Relaxed structures: Tl3AsSe3

One point defect at a time was put into Tl3AsSe3: Se-on-As antisite; Tl vacancy; Se interstitial. The perfect cell has 28 atoms. Its lattice was held, and the atoms relaxed.

Tl3AsSe3 (R3m), relaxed in r2SCAN (VASP):
{"group": "R3m", "cell": {"a": 10.079, "c": 7.192}, "sites": [["As", "3a", 0, 0, 0.3005], ["Se", "9b", 0.0853, 0.5426, 0.8224], ["Tl", "9b", 0.0702, 0.5351, 0.3811]]}

A neutral Se-on-As antisite in Tl3AsSe3 (R3m), 28-atom cell, relaxed in r2SCAN (VASP):
{"group": "R3m", "cell": {"a": 10.079, "c": 28.767}, "sites": [["As", "3a", 0, 0, 0.0752], ["As", "3a", 0, 0, 0.3261], ["As", "3a", 0, 0, 0.575], ["Se", "3a", 0, 0, 0.817], ["Se", "9b", 0.0682, 0.5341, 0.4561], ["Se", "9b", 0.0849, 0.5424, 0.9571], ["Se", "9b", 0.0851, 0.5425, 0.7052], ["Se", "9b", 0.0852, 0.5426, 0.2054], ["Tl", "9b", 0.0689, 0.5345, 0.3452], ["Tl", "9b", 0.071, 0.5355, 0.5947], ["Tl", "9b", 0.0726, 0.5363, 0.0949], ["Tl", "9b", 0.0733, 0.5366, 0.8472]]}

A neutral Se-on-As antisite in Tl3AsSe3 (R3m), 28-atom cell, relaxed in PBEsol (VASP):
{"group": "R3m", "cell": {"a": 9.785, "c": 28.209}, "sites": [["As", "3a", 0, 0, 0.4234], ["As", "3a", 0, 0, 0.6719], ["As", "3a", 0, 0, 0.9222], ["Se", "3a", 0, 0, 0.1805], ["Se", "9b", 0.199, 0.398, 0.8782], ["Se", "9b", 0.2053, 0.4105, 0.1278], ["Se", "9b", 0.2053, 0.4106, 0.6272], ["Se", "9b", 0.2053, 0.4107, 0.3761], ["Tl", "9b", 0.2038, 0.4077, 0.9898], ["Tl", "9b", 0.2053, 0.4105, 0.7386], ["Tl", "9b", 0.206, 0.4119, 0.2392], ["Tl", "9b", 0.2061, 0.4121, 0.4866]]}

A neutral Tl vacancy in Tl3AsSe3 (R3m), 28-atom cell, relaxed in r2SCAN (VASP):
27
Lattice="-5.0396 8.7288 0 5.0396 8.7288 0 5.0396 -2.9096 -9.5891" pbc="T T T"
As 5.035 8.731 -9.382
Se 5.005 6.554 -8.388
Se 6.906 9.847 -8.388
Se 3.154 9.817 -8.344
Tl 2.017 6.953 -7.559
Tl 5.066 12.234 -7.559
As 5.069 2.893 -6.913
Se 3.181 3.983 -5.909
Se 0.039 9.456 -5.872
Se 1.909 12.696 -5.872
Tl 2.056 1.027 -5.289
Tl 5.178 6.434 -5.289
Tl 3.109 9.843 -5.122
As -0.019 5.83 -4.519
Se -1.917 6.926 -3.539
Se -0.038 3.687 -3.43
Se 1.828 6.918 -3.43
Tl 3.005 4.084 -2.694
Tl -0.007 9.346 -2.718
Tl 1.982 12.791 -2.718
As 5.028 8.735 -2.213
Se 3.133 9.83 -1.232
Se -3.19 9.813 -1.138
Se -0.014 15.314 -1.138
Tl -2.007 6.978 -0.373
Tl -0.148 3.405 -0.171
Tl 2.017 7.154 -0.171

A neutral Tl vacancy in Tl3AsSe3 (R3m), 28-atom cell, relaxed in PBEsol (VASP):
27
Lattice="-4.8925 8.4741 0 4.8925 8.4741 0 4.8925 -2.8247 -9.4031" pbc="T T T"
As 4.878 8.483 -9.254
Se 4.844 6.319 -8.198
Se 2.965 9.587 -8.245
Se 6.734 9.593 -8.198
Tl 1.915 6.752 -7.352
Tl 4.896 11.914 -7.352
As 4.957 2.787 -6.83
Se 3.034 3.898 -5.867
Se 0.043 9.121 -5.707
Se 1.907 12.351 -5.707
Tl 1.953 0.997 -5.148
Tl 5.006 6.285 -5.148
Tl 3.072 9.525 -5.036
As -0.01 5.655 -4.501
Se -1.901 6.747 -3.465
Se -0.015 3.512 -3.367
Se 1.844 6.731 -3.367
Tl 2.988 3.924 -2.695
Tl -0.011 9.098 -2.621
Tl 1.9 12.409 -2.621
As 4.903 8.468 -2.232
Se 2.967 9.586 -1.302
Se -3.058 9.553 -1.068
Se -0.017 14.821 -1.068
Tl -1.897 6.745 -0.316
Tl -0.121 3.355 -0.196
Tl 1.927 6.902 -0.196

A neutral Se interstitial in Tl3AsSe3 (R3m), 28-atom cell, relaxed in r2SCAN (VASP):
29
Lattice="-5.0396 8.7288 0 5.0396 8.7288 0 5.0396 -2.9096 -9.5891" pbc="T T T"
As 5.447 8.522 -9.562
Se 3.405 9.887 -9.16
Se 4.978 6.575 -8.329
Se 7.051 9.751 -8.291
Tl 1.595 6.231 -8.09
Se 2.081 9.037 -7.42
Tl 8.119 6.981 -7.251
Tl 4.965 12.014 -7.328
As 4.958 2.758 -6.851
Se 3.044 4.015 -6.114
Se 1.753 12.731 -5.932
Se -0.297 9.558 -5.41
Tl 4.836 6.455 -5.22
Tl 1.759 1.058 -5.023
As 0.117 5.832 -4.564
Tl 2.788 9.859 -4.59
Se 0.059 3.623 -3.646
Se -1.858 6.828 -3.588
Se 1.937 6.794 -3.337
Tl 3.159 3.935 -2.991
Tl 2.015 12.797 -2.843
Tl -0.076 9.127 -2.368
As 5.042 8.64 -2.164
Se -3.072 9.822 -1.445
Se 0.141 15.25 -1.055
Se 3.346 9.763 -0.89
Tl 0.049 3.572 -0.451
Tl -1.927 6.689 -0.376
Tl 2.039 7.054 -0.125

A neutral Se interstitial in Tl3AsSe3 (R3m), 28-atom cell, relaxed in PBEsol (VASP):
29
Lattice="-4.8925 8.4741 0 4.8925 8.4741 0 4.8925 -2.8247 -9.4031" pbc="T T T"
Se 3.297 9.616 -9.077
Se 4.768 6.325 -8.125
Se 6.897 9.513 -8.113
Tl 1.442 6.045 -7.956
Se 1.936 8.825 -7.277
Tl 4.764 11.659 -7.174
Tl 7.871 6.743 -7.079
As 4.836 2.658 -6.778
Se 2.892 3.913 -6.032
Se 1.728 12.385 -5.752
Se -0.275 9.177 -5.342
Tl 4.701 6.304 -5.058
Tl 1.67 1.003 -4.956
As 0.16 5.677 -4.513
Tl 2.765 9.585 -4.485
Se 0.085 3.456 -3.596
Se -1.842 6.66 -3.536
Se 1.952 6.583 -3.18
Tl 3.16 3.763 -2.965
Tl 1.947 12.412 -2.699
Tl -0.013 8.869 -2.321
As 4.877 8.404 -2.182
Se -2.945 9.58 -1.415
Se 0.123 14.753 -1.062
Se 3.185 9.529 -0.867
Tl 0.041 3.538 -0.472
Tl -1.825 6.54 -0.348
Tl 1.956 6.844 -0.026
As 0.442 11.057 -0.018
